Relaxed structures: VTaSe4

One point defect at a time was put into VTaSe4: Se vacancy (next to 3 Ta); Se vacancy (next to 3 V). The perfect cell has 24 atoms. Its lattice was held, and the atoms relaxed.

A neutral Se vacancy (next to 3 Ta) in VTaSe4 (P-6m2), 24-atom cell, spin-polarized, relaxed in PBE+D3(BJ) (VASP):
{"group": "P3m1", "cell": {"a": 6.735, "c": 12.457}, "sites": [["Se", "1a", 0, 0, 0.3927], ["Se", "1c", "2/3", "1/3", 0.1257], ["Se", "1c", "2/3", "1/3", 0.8744], ["Se", "3d", 0.1659, 0.3317, 0.1263], ["Se", "3d", 0.1667, 0.3334, 0.8739], ["Se", "3d", 0.501, 0.0021, 0.3558], ["Se", "3d", 0.5022, 0.0045, 0.6384], ["Ta", "1c", "2/3", "1/3", 0.4972], ["Ta", "3d", 0.1857, 0.3714, 0.4965], ["V", "1a", 0, 0, 0.9994], ["V", "3d", 0.0007, 0.5003, 0.0003]]}

A neutral Se vacancy (next to 3 V) in VTaSe4 (P-6m2), 24-atom cell, spin-polarized, relaxed in PBE+D3(BJ) (VASP):
{"group": "P3m1", "cell": {"a": 6.735, "c": 12.457}, "sites": [["Se", "1a", 0, 0, 0.0684], ["Se", "1b", "1/3", "2/3", 0.3668], ["Se", "1b", "1/3", "2/3", 0.6369], ["Se", "3d", 0.0031, 0.5016, 0.1351], ["Se", "3d", 0.0046, 0.5023, 0.8723], ["Se", "3d", 0.3328, 0.1664, 0.3649], ["Se", "3d", 0.3332, 0.1666, 0.6389], ["Ta", "1a", 0, 0, 0.502], ["Ta", "3d", 0.5018, 0.0036, 0.5018], ["V", "1b", "1/3", "2/3", 0.0033], ["V", "3d", 0.3876, 0.1938, 0.0033]]}
